Relaxed structures: Na2LaBiTe4

In Na2LaBiTe4, a fraction x of the Te atoms was replaced by S. Every composition used one cell of 8 atoms with 4 of these sites, and the atoms and the lattice relaxed.

Na2LaBiTe4 (P2/m), relaxed in LDA (GPAW):
{"group": "P2/m", "cell": {"a": 7.718, "b": 4.473, "c": 7.741, "beta": 109.53}, "sites": [["Bi", "1g", 0.5, 0, 0.5], ["La", "1e", 0.5, 0.5, 0], ["Na", "1a", 0, 0, 0], ["Na", "1f", 0, 0.5, 0.5], ["Te", "2m", 0.2539, 0, 0.7457], ["Te", "2n", 0.2554, 0.5, 0.258]]}

Na2LaBiTe4 (P2/m), relaxed in MS2 (VASP):
{"group": "P2/m", "cell": {"a": 7.859, "b": 4.535, "c": 7.888, "beta": 109.41}, "sites": [["Bi", "1g", 0.5, 0, 0.5], ["La", "1f", 0, 0.5, 0.5], ["Na", "1a", 0, 0, 0], ["Na", "1e", 0.5, 0.5, 0], ["Te", "2m", 0.2551, 0, 0.7429], ["Te", "2n", 0.2607, 0.5, 0.2596]]}

Na2LaBiTe4 (P2/m), relaxed in OFR2 (VASP):
{"group": "P2/m", "cell": {"a": 7.816, "b": 4.516, "c": 7.847, "beta": 109.4}, "sites": [["Bi", "1g", 0.5, 0, 0.5], ["La", "1f", 0, 0.5, 0.5], ["Na", "1a", 0, 0, 0], ["Na", "1e", 0.5, 0.5, 0], ["Te", "2m", 0.2537, 0, 0.7441], ["Te", "2n", 0.2588, 0.5, 0.2578]]}

Na2LaBiTe3S (Pm), relaxed in PBEsol (our DFT code):
{"group": "Pm", "cell": {"a": 7.675, "b": 4.384, "c": 7.761, "beta": 109.84}, "sites": [["Bi", "1a", 0.5075, 0, 0.4983], ["La", "1b", 0.021, 0.5, 0.5328], ["Na", "1a", 0.0284, 0, 0.9815], ["Na", "1b", 0.4727, 0.5, 0.9812], ["S", "1a", 0.2323, 0, 0.7231], ["Te", "1a", 0.7459, 0, 0.2648], ["Te", "1b", 0.2501, 0.5, 0.2573], ["Te", "1b", 0.742, 0.5, 0.7608]]}

Na2LaBiTe3S (Pm), relaxed in LDA (GPAW):
{"group": "Pm", "cell": {"a": 7.596, "b": 4.34, "c": 7.607, "beta": 110.03}, "sites": [["Bi", "1a", 0.508, 0, 0.4996], ["La", "1b", 0.0196, 0.5, 0.532], ["Na", "1a", 0.0299, 0, 0.9818], ["Na", "1b", 0.4703, 0.5, 0.9797], ["S", "1a", 0.2351, 0, 0.726], ["Te", "1a", 0.7439, 0, 0.2602], ["Te", "1b", 0.2494, 0.5, 0.2548], ["Te", "1b", 0.7439, 0.5, 0.766]]}

Na2LaBiTe3S (Pm), relaxed in OFR2 (VASP):
{"group": "Pm", "cell": {"a": 7.678, "b": 4.373, "c": 7.702, "beta": 109.79}, "sites": [["Bi", "1a", 0.5116, 0, 0.4985], ["La", "1b", 0.0222, 0.5, 0.5315], ["Na", "1a", 0.0253, 0, 0.9871], ["Na", "1b", 0.4638, 0.5, 0.9755], ["S", "1a", 0.2332, 0, 0.7268], ["Te", "1a", 0.7461, 0, 0.2612], ["Te", "1b", 0.2535, 0.5, 0.2564], ["Te", "1b", 0.7443, 0.5, 0.7631]]}

Na2LaBiTe2S2 (P2/m), unstable to distortion according to a learned potential, relaxed in PBEsol (our DFT code):
{"group": "P2/m", "cell": {"a": 7.501, "b": 4.306, "c": 7.663, "beta": 109.86}, "sites": [["Bi", "1g", 0.5, 0, 0.5], ["La", "1f", 0, 0.5, 0.5], ["Na", "1a", 0, 0, 0], ["Na", "1e", 0.5, 0.5, 0], ["S", "2m", 0.2409, 0, 0.7004], ["Te", "2n", 0.2545, 0.5, 0.2398]]}

Na2LaBiTe2S2 (P2/m), unstable to distortion according to a learned potential, relaxed in MS2 (VASP):
{"group": "P2/m", "cell": {"a": 7.533, "b": 4.306, "c": 7.668, "beta": 110.06}, "sites": [["Bi", "1g", 0.5, 0, 0.5], ["La", "1f", 0, 0.5, 0.5], ["Na", "1a", 0, 0, 0], ["Na", "1e", 0.5, 0.5, 0], ["S", "2m", 0.2439, 0, 0.7037], ["Te", "2n", 0.2553, 0.5, 0.2395]]}

Na2LaBiTe2S2 (P2/m), unstable to distortion according to a learned potential, relaxed in OFR2 (VASP):
{"group": "P2/m", "cell": {"a": 7.506, "b": 4.299, "c": 7.627, "beta": 109.95}, "sites": [["Bi", "1g", 0.5, 0, 0.5], ["La", "1f", 0, 0.5, 0.5], ["Na", "1a", 0, 0, 0], ["Na", "1e", 0.5, 0.5, 0], ["S", "2m", 0.2421, 0, 0.7033], ["Te", "2n", 0.2542, 0.5, 0.2384]]}

Na2LaBiTeS3 (Pm), relaxed in PBEsol (our DFT code):
{"group": "Pm", "cell": {"a": 7.266, "b": 4.203, "c": 7.332, "beta": 110.51}, "sites": [["Bi", "1a", 0.4964, 0, 0.4951], ["La", "1b", 0.4754, 0.5, 0.9962], ["Na", "1a", 0.0095, 0, 0.0566], ["Na", "1b", 0.0086, 0.5, 0.4769], ["S", "1a", 0.2707, 0, 0.7376], ["S", "1a", 0.7103, 0, 0.2343], ["S", "1b", 0.26, 0.5, 0.2536], ["Te", "1b", 0.7691, 0.5, 0.7497]]}

Na2LaBiTeS3 (Pm), relaxed in LDA (GPAW):
{"group": "Pm", "cell": {"a": 7.12, "b": 4.164, "c": 7.282, "beta": 110.96}, "sites": [["Bi", "1a", 0.4986, 0, 0.4966], ["La", "1b", 0.4731, 0.5, 0.9938], ["Na", "1a", 0.0084, 0, 0.0616], ["Na", "1b", 0.0061, 0.5, 0.4735], ["S", "1a", 0.266, 0, 0.7324], ["S", "1a", 0.7133, 0, 0.2351], ["S", "1b", 0.2586, 0.5, 0.2535], ["Te", "1b", 0.7758, 0.5, 0.7536]]}

Na2LaBiTeS3 (Pm), relaxed in OFR2 (VASP):
{"group": "Pm", "cell": {"a": 7.224, "b": 4.193, "c": 7.324, "beta": 110.78}, "sites": [["Bi", "1a", 0.4967, 0, 0.495], ["La", "1b", 0.4761, 0.5, 0.9955], ["Na", "1a", 0.0066, 0, 0.0584], ["Na", "1b", 0.0077, 0.5, 0.4774], ["S", "1a", 0.2684, 0, 0.7347], ["S", "1a", 0.7145, 0, 0.236], ["S", "1b", 0.2579, 0.5, 0.2521], ["Te", "1b", 0.7721, 0.5, 0.7508]]}

Na2LaBiTeS3 (Pm), relaxed in optB88-vdW (CP2K):
{"group": "Pm", "cell": {"a": 7.349, "b": 4.267, "c": 7.409, "beta": 110.16}, "sites": [["Bi", "1a", 0.4973, 0, 0.4983], ["La", "1b", 0.4748, 0.5, 0.998], ["Na", "1a", 0.0176, 0, 0.0574], ["Na", "1b", 0.0085, 0.5, 0.473], ["S", "1a", 0.2633, 0, 0.7419], ["S", "1a", 0.7144, 0, 0.2322], ["S", "1b", 0.2529, 0.5, 0.2491], ["Te", "1b", 0.7712, 0.5, 0.7502]]}

Na2LaBiS4 (P2/m), relaxed in LDA (GPAW):
{"group": "P2/m", "cell": {"a": 6.9, "b": 4.069, "c": 7.038, "beta": 109.87}, "sites": [["Bi", "1g", 0.5, 0, 0.5], ["La", "1e", 0.5, 0.5, 0], ["Na", "1a", 0, 0, 0], ["Na", "1f", 0, 0.5, 0.5], ["S", "2m", 0.2591, 0, 0.7487], ["S", "2n", 0.2581, 0.5, 0.2565]]}

Na2LaBiS4 (P2/m), relaxed in MS2 (VASP):
{"group": "P2/m", "cell": {"a": 7.048, "b": 4.119, "c": 7.116, "beta": 109.61}, "sites": [["Bi", "1g", 0.5, 0, 0.5], ["La", "1e", 0.5, 0.5, 0], ["Na", "1a", 0, 0, 0], ["Na", "1f", 0, 0.5, 0.5], ["S", "2m", 0.2612, 0, 0.7492], ["S", "2n", 0.2608, 0.5, 0.2583]]}

Na2LaBiS4 (P2/m), relaxed in OFR2 (VASP):
{"group": "P2/m", "cell": {"a": 6.982, "b": 4.101, "c": 7.084, "beta": 109.78}, "sites": [["Bi", "1g", 0.5, 0, 0.5], ["La", "1e", 0.5, 0.5, 0], ["Na", "1a", 0, 0, 0], ["Na", "1f", 0, 0.5, 0.5], ["S", "2m", 0.2598, 0, 0.7494], ["S", "2n", 0.259, 0.5, 0.2567]]}
